Relaxed structures: Nb2MoCN2

One point defect at a time was put into Nb2MoCN2: C vacancy; N-on-C antisite; Mo vacancy. The perfect cell has 24 atoms. Its lattice was held, and the atoms relaxed.

Nb2MoCN2 (P3m1), relaxed in r2SCAN+rVV10:
{"group": "P3m1", "cell": {"a": 2.935, "c": 8.583}, "sites": [["C", "1c", "2/3", "1/3", 0.6562], ["Mo", "1a", 0, 0, 0.5004], ["N", "1c", "2/3", "1/3", 0.0039], ["N", "1c", "2/3", "1/3", 0.3381], ["Nb", "1a", 0, 0, 0.1689], ["Nb", "1a", 0, 0, 0.8325]]}

A neutral C vacancy in Nb2MoCN2 (P3m1), 24-atom cell, relaxed in r2SCAN:
{"group": "P3m1", "cell": {"a": 5.881, "c": 8.594}, "sites": [["C", "3d", 0.5001, 0.0002, 0.3431], ["Mo", "1c", "2/3", "1/3", 0.5], ["Mo", "3d", 0.1683, 0.3366, 0.5007], ["N", "1a", 0, 0, 0.6564], ["N", "1a", 0, 0, 0.9952], ["N", "3d", 0.0003, 0.5001, 0.6635], ["N", "3d", 0.0018, 0.5009, 0.9967], ["Nb", "1c", "2/3", "1/3", 0.1703], ["Nb", "1c", "2/3", "1/3", 0.8323], ["Nb", "3d", 0.1661, 0.3323, 0.1663], ["Nb", "3d", 0.1663, 0.3327, 0.8306]]}

A neutral C vacancy in Nb2MoCN2 (P3m1), 24-atom cell, relaxed in PBEsol:
{"group": "P3m1", "cell": {"a": 5.845, "c": 8.532}, "sites": [["C", "3d", 0.5001, 0.0001, 0.3425], ["Mo", "1c", "2/3", "1/3", 0.5003], ["Mo", "3d", 0.1682, 0.3363, 0.5009], ["N", "1a", 0, 0, 0.6561], ["N", "1a", 0, 0, 0.996], ["N", "3d", 0.0005, 0.5002, 0.6636], ["N", "3d", 0.0023, 0.5012, 0.997], ["Nb", "1c", "2/3", "1/3", 0.1697], ["Nb", "1c", "2/3", "1/3", 0.8324], ["Nb", "3d", 0.1661, 0.3321, 0.1663], ["Nb", "3d", 0.1664, 0.3327, 0.8306]]}

A neutral C vacancy in Nb2MoCN2 (P3m1), 24-atom cell, relaxed in r2SCAN+rVV10:
{"group": "P3m1", "cell": {"a": 5.869, "c": 8.583}, "sites": [["C", "3d", 0.3331, 0.1666, 0.343], ["Mo", "1a", 0, 0, 0.5001], ["Mo", "3d", 0.5015, 0.0029, 0.5008], ["N", "1b", "1/3", "2/3", 0.6567], ["N", "1b", "1/3", "2/3", 0.9951], ["N", "3d", 0.3337, 0.1668, 0.6635], ["N", "3d", 0.3351, 0.1676, 0.9968], ["Nb", "1a", 0, 0, 0.1701], ["Nb", "1a", 0, 0, 0.8324], ["Nb", "3d", 0.0007, 0.5003, 0.8306], ["Nb", "3d", 0.0015, 0.5008, 0.1663]]}

A neutral N-on-C antisite in Nb2MoCN2 (P3m1), 24-atom cell, relaxed in r2SCAN:
{"group": "P3m1", "cell": {"a": 5.881, "c": 8.594}, "sites": [["C", "3d", 0.5003, 0.0006, 0.3431], ["Mo", "1c", "2/3", "1/3", 0.4998], ["Mo", "3d", 0.1669, 0.3338, 0.4993], ["N", "1a", 0, 0, 0.3413], ["N", "1a", 0, 0, 0.6617], ["N", "1a", 0, 0, 0.9972], ["N", "3d", 0.0011, 0.5005, 0.9972], ["N", "3d", 0.002, 0.501, 0.662], ["Nb", "1c", "2/3", "1/3", 0.1679], ["Nb", "1c", "2/3", "1/3", 0.8313], ["Nb", "3d", 0.1666, 0.3332, 0.1677], ["Nb", "3d", 0.1667, 0.3335, 0.8311]]}

A neutral N-on-C antisite in Nb2MoCN2 (P3m1), 24-atom cell, relaxed in PBEsol:
{"group": "P3m1", "cell": {"a": 5.845, "c": 8.532}, "sites": [["C", "3d", 0.5003, 0.0006, 0.3425], ["Mo", "1c", "2/3", "1/3", 0.5001], ["Mo", "3d", 0.1668, 0.3336, 0.4995], ["N", "1a", 0, 0, 0.3408], ["N", "1a", 0, 0, 0.6621], ["N", "1a", 0, 0, 0.9973], ["N", "3d", 0.0011, 0.5006, 0.9975], ["N", "3d", 0.0019, 0.501, 0.6623], ["Nb", "1c", "2/3", "1/3", 0.1675], ["Nb", "1c", "2/3", "1/3", 0.8312], ["Nb", "3d", 0.1665, 0.3331, 0.1675], ["Nb", "3d", 0.1667, 0.3334, 0.831]]}

A neutral N-on-C antisite in Nb2MoCN2 (P3m1), 24-atom cell, relaxed in r2SCAN+rVV10:
{"group": "P3m1", "cell": {"a": 5.869, "c": 8.583}, "sites": [["C", "3d", 0.5003, 0.0006, 0.343], ["Mo", "1c", "2/3", "1/3", 0.4999], ["Mo", "3d", 0.1669, 0.3338, 0.4994], ["N", "1a", 0, 0, 0.3413], ["N", "1a", 0, 0, 0.6617], ["N", "1a", 0, 0, 0.9972], ["N", "3d", 0.0011, 0.5005, 0.9972], ["N", "3d", 0.002, 0.501, 0.662], ["Nb", "1c", "2/3", "1/3", 0.1678], ["Nb", "1c", "2/3", "1/3", 0.8313], ["Nb", "3d", 0.1666, 0.3332, 0.1676], ["Nb", "3d", 0.1667, 0.3335, 0.8311]]}

A neutral Mo vacancy in Nb2MoCN2 (P3m1), 24-atom cell, relaxed in r2SCAN:
{"group": "P3m1", "cell": {"a": 5.881, "c": 8.594}, "sites": [["C", "1a", 0, 0, 0.3454], ["C", "3d", 0.0241, 0.512, 0.3383], ["Mo", "3d", 0.1714, 0.3428, 0.4967], ["N", "1a", 0, 0, 0.6585], ["N", "1a", 0, 0, 0.9941], ["N", "3d", 0.0172, 0.5086, 0.6703], ["N", "3d", 0.5005, 0.0011, 0.9977], ["Nb", "1c", "2/3", "1/3", 0.1817], ["Nb", "1c", "2/3", "1/3", 0.8168], ["Nb", "3d", 0.1669, 0.3339, 0.1677], ["Nb", "3d", 0.1686, 0.3372, 0.8305]]}

A neutral Mo vacancy in Nb2MoCN2 (P3m1), 24-atom cell, relaxed in PBEsol:
{"group": "P3m1", "cell": {"a": 5.845, "c": 8.532}, "sites": [["C", "1a", 0, 0, 0.3447], ["C", "3d", 0.0242, 0.5121, 0.3379], ["Mo", "3d", 0.1708, 0.3416, 0.4975], ["N", "1a", 0, 0, 0.6597], ["N", "1a", 0, 0, 0.9945], ["N", "3d", 0.0171, 0.5085, 0.6699], ["N", "3d", 0.501, 0.0019, 0.9977], ["Nb", "1c", "2/3", "1/3", 0.1802], ["Nb", "1c", "2/3", "1/3", 0.8173], ["Nb", "3d", 0.1667, 0.3334, 0.1676], ["Nb", "3d", 0.1684, 0.3367, 0.8307]]}

A neutral Mo vacancy in Nb2MoCN2 (P3m1), 24-atom cell, relaxed in r2SCAN+rVV10:
{"group": "P3m1", "cell": {"a": 5.869, "c": 8.583}, "sites": [["C", "1a", 0, 0, 0.3453], ["C", "3d", 0.0234, 0.5117, 0.3385], ["Mo", "3d", 0.1713, 0.3425, 0.4969], ["N", "1a", 0, 0, 0.6586], ["N", "1a", 0, 0, 0.9942], ["N", "3d", 0.0169, 0.5085, 0.6699], ["N", "3d", 0.5007, 0.0013, 0.9978], ["Nb", "1c", "2/3", "1/3", 0.1817], ["Nb", "1c", "2/3", "1/3", 0.8166], ["Nb", "3d", 0.167, 0.3339, 0.1676], ["Nb", "3d", 0.1686, 0.3371, 0.8306]]}
